Relaxed structures: CsIn3

In CsIn3, one In atom in 18 (6-fold site) was replaced by Ga, Sn or Pb. All runs used one cell of 24 atoms, in which the atoms and the lattice relaxed.

CsIn3 (F222), relaxed in r2SCAN+rVV10:
{"group": "F222", "cell": {"a": 9.971, "b": 9.982, "c": 16.792}, "sites": [["Cs", "4a", 0, 0, 0], ["Cs", "8h", 0.25, 0.25, 0.627], ["In", "4b", 0, 0, 0.5], ["In", "16k", 0.1031, 0.1033, 0.2207], ["In", "16k", 0.1516, 0.1515, 0.3914]]}

CsIn3 (F222), relaxed in HSE06:
{"group": "F222", "cell": {"a": 10.104, "b": 10.111, "c": 16.961}, "sites": [["Cs", "4a", 0, 0, 0], ["Cs", "8h", 0.25, 0.25, 0.1265], ["In", "4b", 0, 0, 0.5], ["In", "16k", 0.1034, 0.1034, 0.7787], ["In", "16k", 0.152, 0.1518, 0.6087]]}

CsIn3 (F222), relaxed in HSE12+SOC:
{"group": "F222", "cell": {"a": 10.065, "b": 10.071, "c": 16.896}, "sites": [["Cs", "4a", 0, 0, 0], ["Cs", "8h", 0.25, 0.25, 0.1264], ["In", "4b", 0, 0, 0.5], ["In", "16k", 0.1034, 0.1034, 0.7786], ["In", "16k", 0.152, 0.1519, 0.6088]]}

Ga substituting for In (6-fold site) in CsIn3 (F222), 1 in 18, relaxed in r2SCAN:
24
Lattice="-3.5549 -3.526 8.4443 3.5558 3.5213 8.4428 -7.1206 7.0572 -0.0023" pbc="T T T"
Cs -7.113 7.034 0.02
Ga -7.116 5.535 3.726
In -0.005 1.32 3.764
In -2.091 3.503 4.698
In -5.039 3.579 4.697
Cs -3.576 0.006 6.318
Cs -3.542 7.073 6.3
In -7.104 4.999 6.498
In -0.01 2.131 6.606
In -7.106 2.184 6.597
In -0.022 4.928 6.587
In -7.12 0.028 8.449
Cs -3.569 3.549 8.438
In -7.116 7.049 8.461
In -2.164 -0.067 10.291
In -4.952 -0.045 10.283
In -4.953 7.101 10.301
In -2.169 7.105 10.297
Cs -7.115 3.518 10.602
Cs -0.004 3.507 10.605
In -3.556 2.054 12.152
In -3.56 4.991 12.175
In -5.634 7.103 13.15
In -1.474 -0.019 13.156

Ga substituting for In (6-fold site) in CsIn3 (F222), 1 in 18, relaxed in PBEsol:
24
Lattice="-3.5127 -3.4794 8.3732 3.5126 3.4772 8.3723 -7.0377 6.9691 -0.0008" pbc="T T T"
Cs -7.028 6.951 0.022
In -0.008 1.295 3.715
Ga -7.031 5.464 3.659
In -4.975 3.542 4.673
In -2.067 3.45 4.679
Cs -3.543 0.008 6.274
Cs -3.495 6.988 6.262
In -7.022 4.97 6.43
In -0.025 4.879 6.526
In -0.01 2.089 6.556
In -7.019 2.165 6.552
In -7.034 0.032 8.375
Cs -3.53 3.51 8.368
In -7.037 6.958 8.401
In -2.131 -0.075 10.21
In -4.91 -0.049 10.2
In -4.906 7.015 10.216
In -2.13 7.011 10.208
Cs -7.029 3.474 10.512
Cs -0.01 3.462 10.507
In -3.513 2.028 12.027
In -3.52 4.932 12.066
In -1.458 -0.027 13.067
In -5.575 7.019 13.058

Ga substituting for In (6-fold site) in CsIn3 (F222), 1 in 18, relaxed in r2SCAN+rVV10:
24
Lattice="-3.5204 -3.4907 8.3764 3.5212 3.4878 8.3757 -7.0509 6.9879 -0.0014" pbc="T T T"
Cs -7.041 6.966 0.019
In -0.002 1.304 3.727
Ga -7.046 5.488 3.685
In -4.987 3.546 4.663
In -2.072 3.466 4.67
Cs -3.543 0.008 6.264
Cs -3.507 7.003 6.252
In -7.032 4.957 6.449
In -7.039 2.162 6.55
In -0.019 4.881 6.539
In -0.011 2.103 6.558
In -7.049 0.028 8.38
Cs -3.534 3.515 8.372
In -7.047 6.98 8.396
In -2.141 -0.063 10.206
In -4.911 -0.05 10.2
In -4.908 7.034 10.216
In -2.144 7.039 10.209
Cs -7.044 3.485 10.52
Cs -0.006 3.474 10.522
In -3.523 2.035 12.048
In -3.526 4.942 12.074
In -1.457 -0.021 13.059
In -5.583 7.04 13.051

Ga substituting for In (6-fold site) in CsIn3 (F222), 1 in 18, relaxed in HSE06:
24
Lattice="-3.5732 -3.5403 8.4672 3.568 3.5363 8.4635 -7.1384 7.0738 0.0006" pbc="T T T"
Cs -7.135 7.053 0.025
Ga -7.138 5.547 3.744
In 0.001 1.332 3.774
In -2.095 3.511 4.71
In -5.055 3.584 4.707
Cs -3.594 0 6.336
Cs -3.55 7.091 6.328
In -7.124 5.006 6.525
In -0.012 2.137 6.623
In -7.133 2.185 6.617
In -0.018 4.943 6.604
In -7.146 0.02 8.475
Cs -3.579 3.554 8.461
In -7.139 7.07 8.487
In -4.973 -0.054 10.313
In -2.176 -0.06 10.318
In -4.967 7.116 10.328
In -2.177 7.133 10.322
Cs -7.136 3.523 10.617
Cs -0.006 3.52 10.626
In -3.573 2.057 12.187
In -3.57 5.008 12.21
In -1.485 -0.021 13.191
In -5.651 7.12 13.185

Ga substituting for In (6-fold site) in CsIn3 (F222), 1 in 18, relaxed in HSE12+SOC:
24
Lattice="-3.5566 -3.5302 8.4332 3.5563 3.5236 8.4304 -7.1072 7.048 -0.0025" pbc="T T T"
Cs -7.102 7.024 0.02
Ga -7.106 5.529 3.731
In -0.001 1.331 3.759
In -2.085 3.503 4.689
In -5.031 3.565 4.687
Cs -3.574 -0.001 6.318
Cs -3.534 7.063 6.301
In -7.092 4.981 6.496
In -0.01 2.131 6.594
In -7.102 2.171 6.584
In -0.013 4.925 6.575
In -7.115 0.018 8.439
Cs -3.561 3.541 8.426
In -7.103 7.041 8.447
In -4.949 -0.053 10.271
In -2.163 -0.061 10.277
In -4.941 7.089 10.287
In -2.161 7.105 10.284
Cs -7.105 3.51 10.575
Cs -0.002 3.507 10.58
In -3.554 2.049 12.139
In -3.551 4.986 12.158
In -1.473 -0.024 13.135
In -5.624 7.091 13.129

Sn substituting for In (6-fold site) in CsIn3 (F222), 1 in 18, relaxed in r2SCAN:
24
Lattice="-3.583 -3.5965 8.446 3.5839 3.6004 8.4483 -7.1496 7.1796 0.0013" pbc="T T T"
Cs -0.011 -0.006 0.02
Sn -7.159 5.667 3.725
In 0.008 1.524 3.752
In -5.049 3.552 4.715
In -2.095 3.625 4.722
Cs -3.565 0 6.306
Cs -3.587 7.193 6.299
In -7.168 2.18 6.595
In 0.011 2.219 6.624
In -7.14 4.988 6.637
In -0.004 5.025 6.62
In -7.14 0.018 8.445
In -0.015 0.028 8.432
Cs -3.561 3.577 8.445
In -4.976 0.011 10.289
In -2.168 -0.012 10.289
In -4.981 7.121 10.261
In -2.173 7.17 10.261
Cs -7.159 3.578 10.591
Cs 0.011 3.605 10.6
In -3.569 2.106 12.169
In -3.575 5.063 12.161
In -1.477 0.034 13.174
In -5.679 7.157 13.167

Sn substituting for In (6-fold site) in CsIn3 (F222), 1 in 18, relaxed in PBEsol:
24
Lattice="-3.5426 -3.5431 8.3852 3.5401 3.5364 8.3815 -7.0782 7.075 -0.0017" pbc="T T T"
In 0.015 1.489 3.696
Sn -7.071 5.591 3.685
In -4.992 3.49 4.7
In -2.08 3.557 4.697
Cs -3.563 7.081 6.246
Cs -3.526 -0.004 6.29
In -7.088 2.119 6.535
In -0.02 4.97 6.549
In 0.009 2.165 6.553
In -7.062 4.924 6.59
In -7.067 0.015 8.393
In -0.015 0.033 8.371
Cs -3.522 3.528 8.374
Cs 3.522 3.522 8.398
In -4.933 0 10.214
In -2.126 -0.015 10.22
In -4.956 7.029 10.195
In -2.148 7.048 10.188
Cs -7.082 3.513 10.484
Cs 0.001 3.544 10.519
In -3.555 4.98 12.044
In -3.544 2.075 12.051
In -1.461 0.037 13.096
In -5.628 7.056 13.093

Sn substituting for In (6-fold site) in CsIn3 (F222), 1 in 18, relaxed in r2SCAN+rVV10:
24
Lattice="-3.541 -3.549 8.3909 3.5432 3.5426 8.3894 -7.0931 7.1005 -0.0036" pbc="T T T"
In -0.002 1.499 3.709
Sn -7.09 5.618 3.691
In -5 3.509 4.699
In -2.087 3.574 4.694
Cs -3.568 7.101 6.246
Cs -3.525 -0.004 6.262
In -7.092 2.147 6.544
In 0.013 2.177 6.567
In -7.076 4.943 6.589
In -0.023 4.967 6.568
In -7.075 0.028 8.392
In -0.012 0.029 8.38
Cs -3.533 3.531 8.383
Cs -3.561 10.628 8.403
In -4.933 0.016 10.216
In -2.14 -0.017 10.22
In -4.952 7.052 10.194
In -2.154 7.071 10.197
Cs -7.094 3.54 10.513
Cs -0.001 3.549 10.531
In -3.539 2.082 12.079
In -3.555 4.996 12.063
In -1.456 0.036 13.091
In -5.636 7.061 13.091

Sn substituting for In (6-fold site) in CsIn3 (F222), 1 in 18, relaxed in HSE06:
24
Lattice="-3.5935 -3.6139 8.475 3.5864 3.6111 8.471 -7.1615 7.2065 0.0018" pbc="T T T"
Cs -0.012 -0.002 0.024
Sn -7.171 5.673 3.747
In 0.002 1.526 3.767
In -5.06 3.556 4.726
In -2.098 3.637 4.73
Cs -3.573 -0.005 6.335
Cs -3.595 7.218 6.33
In -7.186 2.191 6.621
In 0.006 2.231 6.648
In -0.006 5.042 6.641
In -7.149 5.005 6.664
In -7.156 0.017 8.47
In -0.026 0.032 8.456
Cs -3.567 3.577 8.471
In -4.991 0.004 10.32
In -2.181 -0.017 10.318
In -4.994 7.142 10.289
In -2.18 7.197 10.286
Cs -7.176 3.589 10.62
Cs 0.009 3.618 10.619
In -3.579 2.105 12.21
In -3.584 5.081 12.199
In -1.489 0.028 13.209
In -5.692 7.181 13.2

Pb substituting for In (6-fold site) in CsIn3 (F222), 1 in 18, relaxed in r2SCAN:
24
Lattice="-3.5807 -3.6213 8.4479 3.5766 3.6416 8.455 -7.1405 7.2465 0.0103" pbc="T T T"
Cs -0.012 0.006 0.013
In 0.02 1.623 3.726
Pb -7.157 5.756 3.734
In -5.042 3.579 4.721
In -2.089 3.674 4.736
Cs -3.581 0.012 6.316
Cs -3.58 7.259 6.318
In -7.168 2.189 6.614
In 0.018 2.241 6.621
In 0.015 5.057 6.641
In -7.158 4.992 6.694
In -7.136 0.003 8.445
In -0.017 0.024 8.414
Cs -3.555 3.612 8.456
In -4.978 0.064 10.294
In -2.163 0.054 10.282
In -4.982 7.166 10.26
In -2.174 7.192 10.265
Cs -7.156 3.619 10.615
Cs 0.017 3.653 10.612
In -3.569 2.149 12.189
In -3.569 5.117 12.179
In -1.472 0.061 13.177
In -5.683 7.211 13.169

Pb substituting for In (6-fold site) in CsIn3 (F222), 1 in 18, relaxed in PBEsol:
24
Lattice="-3.5396 -3.5769 8.383 3.5284 3.5759 8.3781 -7.0599 7.145 0.0042" pbc="T T T"
In 0.024 1.587 3.67
Pb -7.07 5.677 3.692
In -4.985 3.521 4.705
In -2.073 3.608 4.704
Cs -3.551 0.008 6.286
Cs -3.555 7.143 6.267
In -7.083 2.123 6.548
In 0.012 2.187 6.551
In -7.081 4.917 6.643
In 0.002 4.996 6.569
In -0.023 0.021 8.34
In -7.06 -0.004 8.386
Cs -3.512 3.553 8.378
Cs 3.519 3.581 8.381
In -2.122 0.044 10.203
In -4.931 0.05 10.209
In -4.951 7.064 10.174
In -2.147 7.077 10.178
Cs -7.066 3.561 10.51
Cs 0.009 3.597 10.51
In -3.533 5.027 12.045
In -3.535 2.108 12.067
In -1.457 0.048 13.089
In -5.623 7.087 13.075

Pb substituting for In (6-fold site) in CsIn3 (F222), 1 in 18, relaxed in r2SCAN+rVV10:
24
Lattice="-3.5448 -3.5862 8.3843 3.5403 3.5948 8.3863 -7.0691 7.1653 0.0055" pbc="T T T"
Cs -0.01 0.008 0.011
In 0.022 1.6 3.682
Pb -7.092 5.696 3.7
In -4.992 3.54 4.691
In -2.072 3.625 4.703
Cs -3.539 0.008 6.26
Cs -3.548 7.173 6.261
In -7.091 2.149 6.56
In 0.019 2.202 6.564
In -7.089 4.932 6.647
In 0.009 4.999 6.592
In -0.015 0.02 8.347
In -7.064 0 8.382
Cs -3.523 3.566 8.387
In -2.134 0.049 10.198
In -4.929 0.062 10.207
In -4.938 7.081 10.174
In -2.15 7.108 10.176
Cs -7.087 3.572 10.538
Cs 0.018 3.604 10.523
In -3.536 2.119 12.092
In -3.529 5.051 12.069
In -1.455 0.055 13.081
In -5.627 7.11 13.073

Pb substituting for In (6-fold site) in CsIn3 (F222), 1 in 18, relaxed in HSE06:
24
Lattice="-3.5831 -3.626 8.4713 3.5955 3.6719 8.4965 -7.1566 7.2764 0.0143" pbc="T T T"
Pb -7.178 5.776 3.748
In 0.006 1.634 3.76
In -5.054 3.623 4.726
In -2.085 3.707 4.751
Cs -3.588 0.024 6.346
Cs -3.571 7.309 6.362
In -7.17 2.207 6.633
In 0.02 2.262 6.663
In -7.177 5.018 6.717
In 0.027 5.08 6.686
In -0.002 0.021 8.448
In -7.14 0.014 8.472
Cs -3.56 3.646 8.492
Cs 3.576 3.678 8.501
In -4.971 0.086 10.323
In -2.159 0.065 10.322
In -4.975 7.229 10.293
In -2.168 7.231 10.302
Cs -7.166 3.645 10.654
Cs 0.024 3.681 10.658
In -3.561 2.176 12.248
In -3.552 5.164 12.231
In -1.472 0.071 13.223
In -5.679 7.244 13.209
